Magnetic moments of HfCr12Al3 (P4/mmm)

The starting structure is that of HfNi12Al3 (P4/mmm), with Ni replaced by Cr.

VASP relaxed the atoms and the lattice in PBE, with PBE PAW potentials (Al, Cr_pv, Hf_pv), a 520 eV cutoff, Gaussian smearing of 0.1 eV and 6×6×2 k-points along the computed cell's own vectors. The spins are collinear and spin–orbit coupling is left out, so no moment has an orbital part. An atom's moment is the part within a sphere round it, so the atoms' moments needn't add up to the cell's. In a test, such moments on V to Ni lay typically 0.2 to 0.4 μB from measured ordered moments.

Computing times, on virtual CPUs of a shared Intel Xeon server
Method | k-points | Work | Runs | Total CPU time
PBE (VASP) | 6×6×2 | 1 cell of 16 atoms, relaxed | 5 | 8.4 h
A total includes any relaxation, mostly from another method's geometry, and further runs for band edges, spin states, other properties or references, whose cells and meshes can differ.

The atoms moved far, or the cell changed much in shape, as it relaxed. So its bonds may not be those of the starting structure. The PBE formation energy is against the pure elements, each relaxed by the same method, and has no fitted corrections. In a test on known compounds, such values lay typically 0.05 eV per atom from measured enthalpies, and over 0.18 in one case of ten.

The crystal is tetragonal, P4/mmm (No. 123), with a = 4.219 Å, c = 12.096 Å. These and the sites are of the conventional cell, and the computed one has 16 atoms.

Element | Site | Position | Spin moment in PBE (μB)
Al | 2g | 0, 0, 0.2533 | −0.02
Al | 1b | 0, 0, 1/2 | −0.02
Cr | 1c | 1/2, 1/2, 0 | −2.02
Cr | 2h | 1/2, 1/2, 0.2541 | −1.71
Cr | 1d | 1/2, 1/2, 1/2 | −1.76
Cr | 4i | 0, 1/2, 0.1321 | 1.98
Cr | 4i | 0, 1/2, 0.3772 | 2.24
Hf | 1a | 0, 0, 0 | 0.07

Net spin moment of the 16-atom cell: PBE gives 10.39 μB
Formation energy: PBE gives 0.079 eV/atom
Volume: PBE gives 13.46 Å³ per atom

In PBE the state given has antiparallel spins that don't cancel, and no gap or one of under 0.1 eV. Its spins started with sizes of 3 μB on Cr. The crystal was first relaxed from a start with parallel spins, and two other patterns of signs were then tried at that geometry. Both ended with much the same moments as the first. An order that wasn't tried may lie lower. The relaxation kept the symmetry of the atoms and their starting spins. Any distortions of under 0.02 Å were then averaged out.

As the formation energy is positive, the crystal is unstable against its elements in this method.